Relaxed structures: MoTe2

Biaxial strain was applied to a sheet of MoTe2 in its plane. Positive strain is tensile. Only the atoms relaxed in the strained cells.

A sheet of MoTe2, +1.2% biaxial strain in its plane, relaxed in PBEsol (VASP):
3
Lattice="3.5323 0 0 -1.7661 3.059 0 0 0 16.632" pbc="T T F"
Te 1.766 1.02 6.526
Mo 0 2.039 8.316
Te 1.766 1.02 10.106

A sheet of MoTe2, +2.4% biaxial strain in its plane, relaxed in PBEsol (VASP):
3
Lattice="3.5742 0 0 -1.7871 3.0953 0 0 0 16.632" pbc="T T F"
Te 1.787 1.032 6.542
Mo 0 2.064 8.316
Te 1.787 1.032 10.09

A sheet of MoTe2, +3.6% biaxial strain in its plane, relaxed in PBEsol (VASP):
3
Lattice="3.616 0 0 -1.808 3.1316 0 0 0 16.632" pbc="T T F"
Te 1.808 1.044 6.556
Mo 0 2.088 8.316
Te 1.808 1.044 10.076
